Trigonal Ag3TeO3F3 from first principles

This crystal was built from Ag3SeO3F3 (R3) by replacing Se by Te.

Method
The geometry is from r2SCAN (our DFT code, 500 eV cutoff) under symmetry constraints. Single-point runs followed with G0W0@r2SCAN (VASP).

Computing times, on virtual CPUs of a shared AMD EPYC server
Method | k-points | One run
r2SCAN (our DFT code) | 8×8×8 | 2.1 min on 1 CPU
r2SCAN (VASP) | 8×8×8 | not given
TASK (VASP) | 8×8×8 | not given
r2SCAN+rVV10 (our DFT code) | 8×8×8 | 76 s on 1 CPU
HSE06 (VASP) | 4×4×4 | not given
G0W0@r2SCAN (VASP) | 3×3×3 | not given
evGW0@r2SCAN (VASP) | 3×3×3 | not given
One run is the wall time to compute the 10-atom cell from scratch, at fixed geometry with those k-points, plus any analysis of its bands, orbitals and charges, which differs between methods.

An atom moved by 0.9 Å as the cell relaxed, so its bonds may not be those that it was built with. The cell's proportions changed by 28% as it relaxed. The G0W0@r2SCAN gap is rough, as its basis and k-mesh aren't fully converged. Spin-orbit coupling is left out of the properties listed below, though the crystal holds Te.

Structure
The crystal is trigonal (R3). Its primitive cell in POSCAR format:
Ag3TeO3F3
1.0
2.979 1.7199 4.6071
-2.979 1.7199 4.6071
0 -3.4398 4.6071
O F Te Ag
3 3 1 3
Direct
0.8359 0.0634 0.5041
0.5041 0.8359 0.0634
0.0634 0.5041 0.8359
0.4143 0.9018 0.617
0.617 0.4143 0.9018
0.9018 0.617 0.4143
0.7434 0.7434 0.7434
0.016 0.016 0.016
0.228 0.228 0.228
0.4669 0.4669 0.4669

Stability
At 0 K, PBEsol in our DFT code finds no imaginary vibration at the zone centre.

Properties
Method | Band gap (eV) | Formation energy (eV/atom) | Volume per atom (Å³)
r2SCAN | 0.49 | −1.073 | 14.16
G0W0@r2SCAN | 1.78 | n/a | n/a

In r2SCAN the gap is nearly direct; the valence edge is mainly Ag d and O p. In VASP, r2SCAN gives a band gap of 0.41 eV. The self-consistent evGW0@r2SCAN in the program VASP gives a band gap of 2.05 eV. PBEsol in our DFT code disagrees on the band gap, giving 0.00 eV. AM05 in the program VASP disagrees on the band gap, giving 0.02 eV. The hybrid HSE06 in our DFT code has no result, as its relaxation didn't settle in 14 steps. The machine-learned potential SevenNet-0 has no result, as it relaxes the crystal to another structure.